Relaxed structures: Al2AsSb

A uniaxial stress strained Al2AsSb along [11-20]. Positive strain is tensile. Indices refer to the conventional cell of the ordered crystal (R3m). The atoms and the rest of the lattice relaxed, so that the only stress is the imposed one.

Al2AsSb (R3m), -2% uniaxial strain along [11-20], relaxed in r2SCAN (VASP):
{"group": "Cm", "cell": {"a": 7.305, "b": 4.108, "c": 7.324, "beta": 109.87}, "sites": [["Al", "2a", 0.3696, 0, 0.1098], ["Al", "2a", 0.3795, 0.5, 0.643], ["As", "2a", 0.0013, 0, 0.0005], ["Sb", "2a", 0.4997, 0, 0.4968]]}

Al2AsSb (R3m), -2% uniaxial strain along [11-20], relaxed in PBEsol (VASP):
{"group": "Cm", "cell": {"a": 7.301, "b": 4.105, "c": 7.319, "beta": 109.88}, "sites": [["Al", "2a", 0.1206, 0, 0.3571], ["Al", "2a", 0.1305, 0.5, 0.8902], ["As", "2a", 0.4984, 0.5, 0.999], ["Sb", "2a", 0.0004, 0.5, 0.5036]]}

Al2AsSb (R3m), -2% uniaxial strain along [11-20], relaxed in optB88-vdW (CP2K):
{"group": "Cm", "cell": {"a": 7.376, "b": 4.15, "c": 7.383, "beta": 109.88}, "sites": [["Al", "2a", 0.3699, 0, 0.1107], ["Al", "2a", 0.3791, 0.5, 0.6415], ["As", "2a", 0.0009, 0, 0.9998], ["Sb", "2a", 0.0001, 0.5, 0.498]]}

Al2AsSb (R3m), -1% uniaxial strain along [11-20], relaxed in optB88-vdW (CP2K):
{"group": "Cm", "cell": {"a": 7.356, "b": 4.192, "c": 7.362, "beta": 109.67}, "sites": [["Al", "2a", 0.37, 0, 0.1104], ["Al", "2a", 0.3797, 0.5, 0.6411], ["As", "2a", 0.0005, 0, 0.0001], ["Sb", "2a", 0.4998, 0, 0.4984]]}

Al2AsSb (R3m), +1% uniaxial strain along [11-20], relaxed in optB88-vdW (CP2K):
{"group": "Cm", "cell": {"a": 7.313, "b": 4.277, "c": 7.318, "beta": 109.24}, "sites": [["Al", "2a", 0.3701, 0, 0.1099], ["Al", "2a", 0.3808, 0.5, 0.6403], ["As", "2a", 0.4997, 0.5, 0.0006], ["Sb", "2a", 0.4994, 0, 0.4993]]}

Al2AsSb (R3m), +2% uniaxial strain along [11-20], relaxed in r2SCAN (VASP):
{"group": "Cm", "cell": {"a": 7.216, "b": 4.276, "c": 7.233, "beta": 108.95}, "sites": [["Al", "2a", 0.3699, 0, 0.1087], ["Al", "2a", 0.3819, 0.5, 0.6411], ["As", "2a", 0.4994, 0.5, 0.0015], ["Sb", "2a", 0.4988, 0, 0.4987]]}

Al2AsSb (R3m), +2% uniaxial strain along [11-20], relaxed in PBEsol (VASP):
{"group": "Cm", "cell": {"a": 7.206, "b": 4.272, "c": 7.222, "beta": 108.92}, "sites": [["Al", "2a", 0.3699, 0, 0.1085], ["Al", "2a", 0.3819, 0.5, 0.6411], ["As", "2a", 0.4995, 0.5, 0.0021], ["Sb", "2a", 0.4987, 0, 0.4984]]}

Al2AsSb (R3m), +2% uniaxial strain along [11-20], relaxed in LDA (GPAW):
{"group": "Cm", "cell": {"a": 7.136, "b": 4.231, "c": 7.15, "beta": 108.92}, "sites": [["Al", "2a", 0.3701, 0, 0.1091], ["Al", "2a", 0.3817, 0.5, 0.6403], ["As", "2a", 0.4995, 0.5, 0.0021], ["Sb", "2a", 0.4987, 0, 0.4985]]}

Al2AsSb (R3m), +2% uniaxial strain along [11-20], relaxed in optB88-vdW (CP2K):
{"group": "Cm", "cell": {"a": 7.292, "b": 4.319, "c": 7.296, "beta": 109.01}, "sites": [["Al", "2a", 0.3702, 0, 0.1096], ["Al", "2a", 0.3813, 0.5, 0.6398], ["As", "2a", 0.4993, 0.5, 0.0008], ["Sb", "2a", 0.4992, 0, 0.4997]]}

Al2AsSb (R3m), +2% uniaxial strain along [11-20], other dimensions held, relaxed in r2SCAN (VASP):
{"group": "Cm", "cell": {"a": 7.261, "b": 4.276, "c": 7.28, "beta": 109.42}, "sites": [["Al", "2a", 0.3701, 0, 0.1089], ["Al", "2a", 0.3816, 0.5, 0.6411], ["As", "2a", 0.4996, 0.5, 0.0012], ["Sb", "2a", 0.4986, 0, 0.4988]]}

Al2AsSb (R3m), +2% uniaxial strain along [11-20], other dimensions held, relaxed in PBEsol (VASP):
{"group": "Cm", "cell": {"a": 7.254, "b": 4.272, "c": 7.271, "beta": 109.43}, "sites": [["Al", "2a", 0.3702, 0, 0.1087], ["Al", "2a", 0.3816, 0.5, 0.641], ["As", "2a", 0.4998, 0.5, 0.0018], ["Sb", "2a", 0.4985, 0, 0.4985]]}

Al2AsSb (R3m), +2% uniaxial strain along [11-20], other dimensions held, relaxed in optB88-vdW (CP2K):
{"group": "Cm", "cell": {"a": 7.334, "b": 4.319, "c": 7.34, "beta": 109.46}, "sites": [["Al", "2a", 0.3704, 0, 0.1098], ["Al", "2a", 0.381, 0.5, 0.6398], ["As", "2a", 0.4995, 0.5, 0.0006], ["Sb", "2a", 0.499, 0, 0.4999]]}
